Relaxed structures: BaTiSn2O6

In BaTiSn2O6, a fraction x of the Ba atoms was replaced by Sr. Every composition used one cell of 20 atoms with 2 of these sites, and the atoms and the lattice relaxed.

BaSrTi2Sn4O12 (I4mm), unstable to distortion according to a learned potential, relaxed in r2SCAN (VASP):
{"group": "I4mm", "cell": {"a": 5.656, "c": 16.4}, "sites": [["Ba", "2a", 0, 0, 0.7663], ["O", "4b", 0, 0.5, 0.0178], ["O", "4b", 0, 0.5, 0.2529], ["O", "8c", 0.2455, 0.2455, 0.3758], ["O", "8c", 0.2479, 0.2479, 0.1324], ["Sn", "2a", 0, 0, 0.0405], ["Sn", "2a", 0, 0, 0.5348], ["Sn", "4b", 0, 0.5, 0.3944], ["Sr", "2a", 0, 0, 0.2733], ["Ti", "4b", 0, 0.5, 0.1409]]}

SrTiSn2O6 (P4mm), relaxed in PBEsol (VASP):
{"group": "P4mm", "cell": {"a": 3.954, "c": 8.22}, "sites": [["O", "1a", 0, 0, 0.0356], ["O", "1a", 0, 0, 0.5065], ["O", "2c", 0, 0.5, 0.2675], ["O", "2c", 0, 0.5, 0.7408], ["Sn", "1a", 0, 0, 0.7902], ["Sn", "1b", 0.5, 0.5, 0.0795], ["Sr", "1b", 0.5, 0.5, 0.5441], ["Ti", "1a", 0, 0, 0.2875]]}

SrTiSn2O6 (P4mm), relaxed in r2SCAN (VASP):
{"group": "P4mm", "cell": {"a": 3.972, "c": 8.207}, "sites": [["O", "1a", 0, 0, 0.0347], ["O", "1a", 0, 0, 0.5064], ["O", "2c", 0, 0.5, 0.2668], ["O", "2c", 0, 0.5, 0.7439], ["Sn", "1a", 0, 0, 0.7885], ["Sn", "1b", 0.5, 0.5, 0.0786], ["Sr", "1b", 0.5, 0.5, 0.5443], ["Ti", "1a", 0, 0, 0.2859]]}
